Monoclinic Mg2MnCdS2Te2 from first principles

Mg2MnCdS2Te2 was built from MgCdSTe (Pmc21; itself made from CdS by substitution) by replacing 50% of the Cd by Mn in an ordered pattern.

How was it computed?
HSE06: hybrid DFT (VASP), gave the structure
r2SCAN: meta-GGA DFT (VASP), relaxed for itself

Computing times, on virtual CPUs of a shared Intel Xeon server
Method | k-points | One run
HSE06 (VASP) | 2×2×2 | not given
r2SCAN (VASP) | 4×4×4 | not given
TASK (VASP) | 4×4×4 | not given
HSE12s (VASP) | 2×2×2 | not given
PBEsol+DMFT (w2dynamics) | 6×6×6 | 23 min on 16 CPUs
One run is the wall time to compute the 16-atom cell from scratch, at fixed geometry with those k-points, plus any analysis of its bands, orbitals and charges, which differs between methods. Semilocal runs correct the energies, forces and stresses of HSE06 (VASP) for a coarse k-mesh, and a single run's time leaves them out. DMFT's k-points and times are for primitive cells, which can have fewer atoms, and one run covers its bands and all the iterations of its loop.

Spin-orbit coupling is left out of the properties listed below, though the crystal holds Te. The formation energy's elemental references include antiferromagnetic fcc Mn and the S8 molecule. The HSE06 k-mesh is coarse, which can put its gap about 0.1 eV off. The spins were started parallel, and another order may lie lower.

Where are the atoms?
The crystal is monoclinic (Cm). Its primitive cell in POSCAR format:
Mg2MnCdS2Te2
1.0
-4.3303 0.0008 -6.9835
4.3303 0.0008 -6.9835
4.3303 -7.4374 0.0008
Mg S Cd Mn Te
4 4 2 2 4
Direct
0.3303 0.6946 0.6391
0.8337 0.1913 0.6391
0.4411 0.0837 0.3609
0.9446 0.5802 0.3609
0.5215 0.8544 0.6594
0.0138 0.362 0.6594
0.6133 0.2625 0.3406
0.1031 0.7727 0.3406
0.4017 0.0863 0.8154
0.3281 0.6485 0.1796
0.8863 0.5781 0.8082
0.8359 0.1396 0.1963
0.611 0.2803 0.8308
0.0905 0.7728 0.8177
0.0236 0.3504 0.1732
0.5293 0.8506 0.1788

What is known of its stability?
At 0 K, the machine-learned potential SevenNet-0 finds no imaginary vibration at the zone centre.

What does the calculation predict?
Property | Method and value
Band gap (eV) | HSE06 gives 2.29, r2SCAN gives 1.78
Formation energy (eV/atom) | HSE06 gives −1.024, r2SCAN gives −1.031
Spin moment per atom (μB) | HSE06 gives 0.62, r2SCAN gives 0.63
Volume per atom (Å³) | HSE06 gives 28.11, r2SCAN gives 27.93

PBEsol in the program VASP disagrees on the band gap, giving 1.02 eV. Local-orbital LDA in the program SIESTA disagrees on the band gap, giving 1.12 eV. Dynamical mean-field theory (PBEsol+DMFT in w2dynamics; U = 6 eV and J = 0.76 eV on Mn d; a static U of 3 eV on S p and 2 eV on Te p) describes the paramagnet at 600 K. Such results depend on U and J, and a gap is typically 0.6 eV off. The paramagnet is an insulator, whose states are 9% Mn d just below the gap and 2% just above. It has a gap of about 2.1 eV and unscreened d moments of up to 4.8 μB.